Relaxed structures: RuSi4P4

In RuSi4P4, one P atom in 24 (site 4 of 4) was replaced by As, Sn or Te. All runs used one cell of 54 atoms, in which the atoms and the lattice relaxed.

RuSi4P4 (P1), relaxed in r2SCAN:
54
Lattice="-5.7439 5.0379 5.7303 5.3698 -5.6252 5.7334 3.7416 10.6681 -0.0003" pbc="T T T"
Ru 0.001 0 0.001
Ru 1.872 5.334 0.001
Si 0.346 4.077 1.3
Si 2.217 9.411 1.3
P 1.563 0.001 1.834
P 3.434 5.335 1.834
Si 2.813 1.716 2.483
Si -0.268 7.048 2.482
Si 4.684 7.05 2.482
Si 1.603 12.382 2.481
P 1.347 3.273 3.235
P 3.218 8.607 3.234
Si 0.765 -0.341 3.957
Si -2.316 4.992 3.956
Si 2.635 4.993 3.957
Si -0.446 10.326 3.956
P -1.089 1.003 4.35
P 0.782 6.337 4.35
P 3.863 1.005 4.351
P 5.734 6.339 4.351
Si 3.044 -2.409 5.052
Si -0.037 2.923 5.051
Si 4.915 2.925 5.052
Si -3.118 8.256 5.05
Si 1.834 8.258 5.051
Si -1.247 13.59 5.05
Ru 2.29 -0.293 5.733
Ru -0.791 5.039 5.732
Ru 4.161 5.041 5.733
Ru 1.08 10.373 5.732
P 4.549 -3.457 6.442
P 1.468 1.875 6.441
P 6.42 1.877 6.441
P -1.613 7.207 6.439
P 3.339 7.209 6.44
P 0.258 12.541 6.439
Si -2.317 3.783 7.031
Si 2.635 3.784 7.032
Si -0.446 9.117 7.031
Si 4.506 9.118 7.032
P 3.852 -0.292 7.567
P 0.771 5.04 7.566
P 5.723 5.042 7.567
P 2.642 10.375 7.565
Si 0.15 1.421 8.214
Si 2.021 6.755 8.214
P 1.765 -2.354 8.967
P -1.316 2.979 8.966
P 3.636 2.98 8.967
P 0.555 8.313 8.966
Si -0.028 4.699 9.688
Si 1.843 10.033 9.688
P 1.2 0.71 10.082
P 3.071 6.044 10.082

RuSi4P4 (P1), relaxed in PBEsol:
54
Lattice="-5.7206 5.0134 5.7094 5.3481 -5.5953 5.7104 3.7098 10.5963 0.0004" pbc="T T T"
Si 0.345 4.057 1.293
Si 2.2 9.356 1.293
P 1.541 -0.007 1.817
P 3.396 5.291 1.817
Si 2.804 1.705 2.468
Si -0.267 7.007 2.468
Si 4.659 7.003 2.468
Si 1.588 12.306 2.468
P 1.326 3.245 3.226
P 3.181 8.543 3.226
Si 0.765 -0.333 3.946
Si -2.307 4.969 3.945
Si 2.619 4.965 3.946
Si -0.452 10.267 3.946
P -1.097 0.986 4.346
P 3.829 0.982 4.346
P 0.758 6.284 4.346
P 5.684 6.28 4.346
Si 3.02 -2.397 5.042
Si -0.052 2.906 5.041
Si 4.875 2.902 5.042
Si -3.123 8.208 5.041
Si 1.803 8.204 5.042
Si -1.268 13.506 5.041
Ru 2.29 -0.276 5.714
Ru -5.708 5.03 5.713
Ru -0.782 5.026 5.714
Ru 4.144 5.022 5.714
Ru -3.853 10.328 5.713
Ru 1.073 10.324 5.714
P 4.546 -3.448 6.401
P 6.401 1.85 6.402
P 1.475 1.854 6.401
P -1.596 7.156 6.401
P 3.33 7.152 6.401
P 0.259 12.454 6.401
Si -2.305 3.769 7.003
Si 2.621 3.764 7.003
Si -0.45 9.067 7.003
Si 4.476 9.063 7.004
P 3.818 -0.3 7.527
P 0.747 5.002 7.527
P 5.673 4.998 7.527
P 2.602 10.3 7.527
Si 0.155 1.416 8.178
Si 2.01 6.714 8.178
P 1.748 -2.346 8.936
P -1.323 2.956 8.936
P 3.603 2.952 8.936
P 0.532 8.255 8.936
Si -0.03 4.676 9.656
Si 1.825 9.974 9.656
P 1.18 0.693 10.056
P 3.035 5.991 10.056

As substituting for P (site 4 of 4) in RuSi4P4 (P1), 1 in 24, relaxed in r2SCAN:
54
Lattice="-5.7513 5.0489 5.7418 5.3774 -5.6341 5.7427 3.7478 10.6893 0.0029" pbc="T T T"
Si 0.344 4.088 1.299
Si 2.221 9.434 1.299
P 1.573 0.007 1.845
P 3.434 5.358 1.836
Si 2.821 1.727 2.493
Si -0.267 7.056 2.501
Si 4.695 7.066 2.491
Si 1.606 12.407 2.496
P 1.35 3.29 3.238
P 3.225 8.631 3.24
Si 0.769 -0.338 3.965
Si -2.317 5.005 3.966
Si 2.644 5.007 3.966
Si -0.442 10.343 3.962
P -1.082 1.01 4.359
P 3.859 0.997 4.366
P 0.785 6.344 4.362
P 5.747 6.361 4.365
Si 3.049 -2.408 5.063
Si -0.03 2.933 5.059
Si 4.873 2.913 5.125
Si -3.132 8.278 5.057
Si 1.837 8.273 5.059
Si -1.249 13.623 5.06
Ru 2.291 -0.296 5.742
Ru 7.246 -0.287 5.742
Ru -0.794 5.045 5.743
Ru -5.741 5.058 5.746
Ru 1.081 10.393 5.73
Ru 4.16 5.049 5.751
P -1.625 7.223 6.44
P 3.359 7.231 6.444
P 0.258 12.566 6.448
P 4.554 -3.458 6.46
P 1.475 1.875 6.453
P 6.425 1.882 6.469
Si -2.323 3.787 7.042
Si 2.638 3.781 7.045
Si -0.477 9.151 6.994
Si 4.512 9.143 7.054
P 3.858 -0.292 7.586
P 0.777 5.038 7.578
P 5.734 5.057 7.583
P 2.646 10.405 7.581
Si 0.153 1.427 8.228
Si 2.07 6.72 8.211
P 1.771 -2.352 8.985
P -1.318 2.992 8.98
P 3.641 2.985 8.985
As 0.538 8.308 8.99
Si -0.026 4.714 9.708
Si 1.87 10.098 9.718
P 1.208 0.719 10.095
P 3.09 6.05 10.104

Sn substituting for P (site 4 of 4) in RuSi4P4 (P1), 1 in 24, relaxed in r2SCAN:
54
Lattice="-5.7771 5.068 5.7627 5.4111 -5.6545 5.7724 3.7373 10.6967 0.0044" pbc="T T T"
Ru 0.026 0.018 0.021
Si 0.335 4.098 1.307
Si 2.206 9.443 1.324
P 3.403 5.389 1.816
P 1.595 -0.003 1.871
Si 2.834 1.731 2.511
Si -0.275 7.06 2.549
Si 4.698 7.072 2.491
Si 1.592 12.425 2.509
P 1.36 3.301 3.254
P 3.224 8.637 3.257
Si 0.78 -0.341 3.988
Si -2.332 5.013 3.987
Si 2.653 5.023 3.977
Si -0.446 10.355 3.983
P -1.071 1.019 4.368
P 3.855 0.974 4.404
P 0.787 6.352 4.401
P 5.759 6.354 4.373
Si 3.074 -2.416 5.08
Si -0.024 2.943 5.082
Si -3.189 8.303 5.058
Si 1.839 8.288 5.085
Si -1.27 13.641 5.081
Si 4.828 2.878 5.275
Ru 1.086 10.423 5.732
Ru 2.298 -0.31 5.777
Ru 7.247 -0.292 5.76
Ru -0.799 5.063 5.771
Ru 4.161 5.06 5.793
P -1.682 7.247 6.437
P 3.388 7.224 6.437
P 4.58 -3.465 6.495
P 1.477 1.866 6.48
P 6.429 1.863 6.538
P 0.244 12.59 6.469
Si -0.563 9.208 6.936
Si -2.326 3.803 7.072
Si 2.652 3.764 7.073
Si 4.508 9.135 7.092
P 3.879 -0.299 7.626
P 0.787 5.024 7.597
P 5.745 5.057 7.623
P 2.626 10.378 7.615
Si 2.163 6.672 8.214
Si 0.149 1.413 8.261
P 1.791 -2.364 9.031
P -1.32 2.991 9.011
P 3.658 2.983 9.036
Sn 0.449 8.264 9.003
Si -0.033 4.73 9.732
Si 1.912 10.19 9.807
P 1.213 0.71 10.133
P 3.12 6.029 10.146

Sn substituting for P (site 4 of 4) in RuSi4P4 (P1), 1 in 24, relaxed in PBEsol:
54
Lattice="-5.7546 5.0347 5.7375 5.387 -5.6231 5.7493 3.699 10.6085 -0.0038" pbc="T T T"
Ru 0.039 0.03 0.025
Si 0.332 4.073 1.301
Si 2.189 9.37 1.309
P 3.364 5.333 1.791
P 1.571 -0.01 1.85
Si 2.827 1.719 2.492
Si -0.274 7.007 2.528
Si 4.672 7.013 2.465
Si 1.57 12.333 2.482
P 1.338 3.262 3.237
P 3.186 8.555 3.242
Si 0.783 -0.335 3.976
Si -2.326 4.988 3.973
Si 2.634 4.981 3.956
Si -0.459 10.283 3.959
P 3.816 0.947 4.397
P -1.076 1.002 4.357
P 0.76 6.289 4.395
P 5.697 6.272 4.359
Si -3.203 8.238 5.036
Si 3.046 -2.412 5.069
Si -0.034 2.923 5.068
Si 1.805 8.224 5.068
Si -1.298 13.534 5.066
Si 4.775 2.84 5.274
Ru 7.219 -0.288 5.735
Ru 1.076 10.361 5.706
Ru 2.298 -0.3 5.761
Ru -0.793 5.044 5.753
Ru 4.142 5.033 5.764
P 1.48 1.833 6.44
P -1.67 7.183 6.389
P 3.371 7.159 6.388
P 0.243 12.483 6.421
P 4.579 -3.464 6.451
P 6.406 1.82 6.491
Si -0.571 9.145 6.892
Si 2.633 3.738 7.043
Si -2.315 3.781 7.048
Si 4.47 9.066 7.059
P 3.839 -0.316 7.582
P 0.754 4.983 7.552
P 5.69 4.997 7.571
P 2.568 10.27 7.562
Si 0.142 1.394 8.216
Si 2.157 6.622 8.169
P 1.768 -2.357 8.999
P 3.621 2.939 8.997
P -1.328 2.954 8.98
Sn 0.398 8.167 8.963
Si -0.043 4.7 9.69
Si 1.881 10.11 9.751
P 1.178 0.683 10.094
P 3.072 5.959 10.114

Te substituting for P (site 4 of 4) in RuSi4P4 (P1), 1 in 24, relaxed in r2SCAN:
54
Lattice="-5.7621 5.0516 5.7589 5.3841 -5.6435 5.7619 3.7589 10.7067 -0.0033" pbc="T T T"
Si 0.355 4.103 1.302
Si 2.24 9.456 1.293
P 1.585 0.014 1.85
P 3.427 5.39 1.83
Si 2.828 1.74 2.509
Si -0.264 7.063 2.518
Si 4.709 7.088 2.479
Si 1.624 12.444 2.488
P 1.36 3.301 3.247
P 3.237 8.646 3.236
Si 0.768 -0.343 3.973
Si -2.314 5.017 3.973
Si 2.65 5.018 3.978
Si -0.427 10.367 3.952
P -1.083 1.016 4.359
P 3.828 0.987 4.424
P 0.793 6.356 4.392
P 5.755 6.376 4.366
Si 3.052 -2.412 5.079
Si -0.026 2.935 5.072
Si -3.142 8.289 5.062
Si 1.852 8.296 5.058
Si -1.238 13.649 5.062
Si 4.673 2.834 5.47
Ru 1.085 10.424 5.729
Ru 2.28 -0.306 5.762
Ru -5.743 5.074 5.764
Ru -0.787 5.053 5.762
Ru 4.181 5.095 5.766
P -1.651 7.224 6.443
P 3.403 7.273 6.41
P 4.568 -3.457 6.473
P 1.46 1.847 6.457
P 6.44 1.872 6.529
P 0.264 12.596 6.457
Si -0.534 9.199 6.883
Si 2.688 3.71 7.054
Si -2.318 3.799 7.066
Si 4.53 9.164 7.076
P 3.865 -0.287 7.602
P 0.794 4.991 7.585
P 5.761 5.086 7.592
P 2.646 10.42 7.591
Si 2.194 6.614 8.142
Si 0.141 1.43 8.241
P 1.777 -2.351 9.015
P -1.316 2.993 9.011
P 3.666 2.984 9.02
Te 0.469 8.217 9.057
Si -0.033 4.734 9.727
Si 1.911 10.179 9.75
P 1.203 0.72 10.114
P 3.108 6.052 10.124
Ru 1.495 4.773 11.507

Te substituting for P (site 4 of 4) in RuSi4P4 (P1), 1 in 24, relaxed in PBEsol:
54
Lattice="-5.7364 5.0261 5.7337 5.362 -5.6193 5.7423 3.721 10.6342 -0.0083" pbc="T T T"
Si 0.354 4.083 1.29
Si 2.224 9.403 1.287
P 1.561 0.002 1.833
P 3.386 5.34 1.813
Si 2.817 1.728 2.491
Si -0.267 7.022 2.495
Si 4.679 7.037 2.463
Si 1.605 12.366 2.467
P 1.332 3.27 3.232
P 3.196 8.58 3.226
Si -0.434 10.309 3.936
Si 0.769 -0.339 3.962
Si -2.305 4.992 3.957
Si 2.63 4.986 3.966
P -1.087 1 4.352
P 3.792 0.958 4.409
P 0.766 6.305 4.378
P 5.695 6.314 4.361
Si -3.152 8.243 5.046
Si 1.815 8.242 5.048
Si 3.028 -2.409 5.075
Si -0.039 2.917 5.063
Si -1.261 13.564 5.05
Si 4.641 2.802 5.455
Ru 2.277 -0.303 5.746
Ru -0.779 5.04 5.738
Ru -5.704 5.064 5.74
Ru 4.159 5.061 5.745
Ru 1.081 10.374 5.706
P 4.57 -3.454 6.437
P 1.472 1.821 6.416
P -1.637 7.169 6.395
P 3.394 7.213 6.359
P 0.265 12.505 6.414
P 6.43 1.843 6.487
Si -0.54 9.144 6.844
Si 2.66 3.696 7.033
Si -2.303 3.783 7.038
Si 4.492 9.102 7.05
P 0.759 4.948 7.544
P 5.708 5.034 7.549
P 2.6 10.341 7.545
P 3.828 -0.305 7.558
Si 2.184 6.561 8.099
Si 0.146 1.424 8.204
P 1.76 -2.353 8.986
P -1.328 2.967 8.979
P 3.63 2.952 8.988
Te 0.434 8.148 9.025
Si -0.037 4.704 9.693
Si 1.888 10.121 9.707
P 1.184 0.698 10.081
P 3.07 5.997 10.096
Ru 1.494 4.759 11.46
